Crystal record: Na2Ta2O3S3 (R3)

The starting structure is that of LiNbO3 (R3c), with Nb replaced by Ta and half of the O replaced by S and Li replaced by Na in one ordered arrangement.

Method
The geometry is from PBE (420 eV cutoff) under symmetry constraints. Single-point runs followed with the hybrid HSE06. Values from the machine-learned potential SevenNet-l3i5 follow a separate relaxation.

Computing times, on virtual CPUs of a shared Intel Xeon (Granite Rapids) server
Method | k-points | One run
PBE | 7×7×7 | 2.2 min on 1 CPU
r2SCAN | 7×7×7 | 75 s on 1 CPU
HSE06 | 4×4×4 | 95 s on 4 CPUs
SevenNet-l3i5 | n/a | under 1 s on 1 CPU
One run is the wall time to compute the 10-atom cell from scratch, at fixed geometry with those k-points, plus any analysis of its bands, orbitals and charges, which differs between methods.

A machine-learned potential finds that this structure, once disturbed, distorts and gains at least 74 meV per atom. The formation energy's elemental references include the S8 molecule. In PBE, the valence edge lies off the points of symmetry and was only roughly located, which at times puts the hole mass 10% or more off.

Structure
The crystal is trigonal (R3). Its primitive cell in POSCAR format:
Na2Ta2O3S3
1.0
3.0383 1.7542 5.2386
-3.0383 1.7542 5.2386
0 -3.5084 5.2386
O Na S Ta
3 2 3 2
Direct
0.3144 0.2176 0.7604
0.7604 0.3144 0.2176
0.2176 0.7604 0.3144
0.7577 0.7577 0.7577
0.2107 0.2107 0.2107
0.2866 0.6591 0.859
0.6591 0.859 0.2866
0.859 0.2866 0.6591
0.0134 0.0134 0.0134
0.4776 0.4776 0.4776

Na has 3 O at 2.53 to 2.75 and 3 S at 2.60 to 3.02 Å; Ta has 3 O at 1.91 to 2.23 and 3 S at 2.31 to 2.63 Å.

Stability
At 0 K, SevenNet-l3i5 finds it unstable, with imaginary vibration at the zone centre (down to 55i cm⁻¹).

Properties
Property | Method and value
Band gap (eV) | PBE gives 1.18, HSE06 gives 1.95
Formation energy (eV/atom) | PBE gives −1.633
Volume per atom (Å³) | PBE gives 16.75, SevenNet-l3i5 gives 16.67
Harmonic-mean hole mass (m_e) | PBE gives 0.78

In PBE the gap is indirect; the valence edge is mainly S p; the conduction edge is mainly Ta d.